Relaxed structures: MgCd2Zn3O6

In MgCd2Zn3O6, every Cd atom was replaced by Ca or Cu. Each began in the structure of MgCd2Zn3O6, and the atoms and the lattice relaxed within its symmetry.

MgCu2Zn3O6 (R3), held on the lattice of MgCd2Zn3O6, spin-polarized, relaxed in PBE (VASP):
{"group": "R3", "cell": {"a": 5.903, "c": 16.444}, "sites": [["Cu", "3a", 0, 0, 0.33], ["Cu", "3a", 0, 0, 0.9975], ["Mg", "3a", 0, 0, 0.6674], ["O", "3a", 0, 0, 0.1277], ["O", "3a", 0, 0, 0.4637], ["O", "3a", 0, 0, 0.7923], ["O", "9b", 0.0006, 0.3359, 0.6275], ["Zn", "9b", 0.002, 0.3335, 0.8332]]}
